Relaxed structures: Ca2H3Br

In Ca2H3Br, a fraction x of the Br atoms was replaced by Cl. Every composition used one cell of 12 atoms with 2 of these sites, and the atoms and the lattice relaxed.

Ca2H3Br (P-3m1), relaxed in r2SCAN (VASP):
{"group": "P-3m1", "cell": {"a": 3.899, "c": 6.86}, "sites": [["Br", "1b", 0, 0, 0.5], ["Ca", "2d", "1/3", "2/3", 0.8147], ["H", "1a", 0, 0, 0], ["H", "2d", "1/3", "2/3", 0.1493]]}

Ca4H6BrCl (C2/m), relaxed in PBEsol (VASP):
{"group": "C2/m", "cell": {"a": 14.785, "b": 3.829, "c": 6.643, "beta": 116.67}, "sites": [["Br", "2a", 0, 0, 0], ["Ca", "4i", 0.1535, 0, 0.8163], ["Ca", "4i", 0.1551, 0.5, 0.3249], ["Cl", "2d", 0, 0.5, 0.5], ["H", "4i", 0.1731, 0, 0.506], ["H", "4i", 0.175, 0.5, 0.0082], ["H", "4i", 0.2485, 0.5, 0.7446]]}

Ca2H3Cl (P-3m1), relaxed in r2SCAN (VASP):
{"group": "P-3m1", "cell": {"a": 3.846, "c": 6.565}, "sites": [["Ca", "2d", "1/3", "2/3", 0.8049], ["Cl", "1b", 0, 0, 0.5], ["H", "1a", 0, 0, 0], ["H", "2d", "1/3", "2/3", 0.1563]]}

Ca2H3Cl (P-3m1), relaxed in PBEsol (VASP):
{"group": "P-3m1", "cell": {"a": 3.806, "c": 6.454}, "sites": [["Ca", "2d", "1/3", "2/3", 0.8033], ["Cl", "1b", 0, 0, 0.5], ["H", "1a", 0, 0, 0], ["H", "2d", "1/3", "2/3", 0.1552]]}
